Crystal record: LaThW2B8 (Amm2)

LaThW2B8 was built from ThWB4 (Cmmm) by replacing 50% of the Th by La in an ordered pattern.

How was it computed?
Structure relaxed by r2SCAN in our DFT code. Relaxed separately: PBEsol (our DFT code) and the machine-learned potential PET-MAD-S 1.6.

Computing times, on virtual CPUs of a shared Intel Xeon (Granite Rapids) server
Method | k-points | One run
r2SCAN (our DFT code) | 5×5×8 | 2.3 min on 1 CPU
r2SCAN (VASP) | 5×5×8 | not given
PBEsol (our DFT code) | 5×5×8 | 93 s on 1 CPU
revTPSS (VASP) | 5×5×8 | not given
PET-MAD-S 1.6 | n/a | under 1 s on 1 CPU
One run is the wall time to compute the 12-atom cell from scratch, at fixed geometry with those k-points, plus any analysis of its bands, orbitals and charges, which differs between methods.

The density of states is a broadened average over interpolated bands, and can be 20% or more from the value at the Fermi level itself.

Where are the atoms?
The crystal is orthorhombic (Amm2). Its primitive cell in POSCAR format:
LaThW2B8
1.0
3.7786 -4.8591 0
3.7786 4.8591 0
0 0 3.7472
B W La Th
8 2 1 1
Direct
0.3762 0.0672 0.5
0.6252 0.9353 0.5
0.0647 0.3748 0.5
0.9328 0.6238 0.5
0.37 0.3667 0.5
0.6333 0.63 0.5
0.0891 0.9109 0.5
0.9097 0.0903 0.5
0.1671 0.1676 0
0.8324 0.8329 0
0.3014 0.6986 0
0.698 0.302 0

What does the calculation predict?
Property | Method and value
Formation energy (eV/atom) | r2SCAN gives −0.524, PBEsol gives −0.543, PET-MAD-S 1.6 gives −0.570
Volume per atom (Å³) | r2SCAN gives 11.47, PBEsol gives 11.21, PET-MAD-S 1.6 gives 11.29
Bulk modulus (GPa) | PET-MAD-S 1.6 gives 201
Density of states within 0.4 eV of E_F (states/eV per atom) | r2SCAN gives 0.24, PBEsol gives 0.24

It has no band gap in r2SCAN.

What is known of its stability?
At 0 K, PET-MAD-S 1.6 finds no imaginary vibration in a supercell of 24 atoms.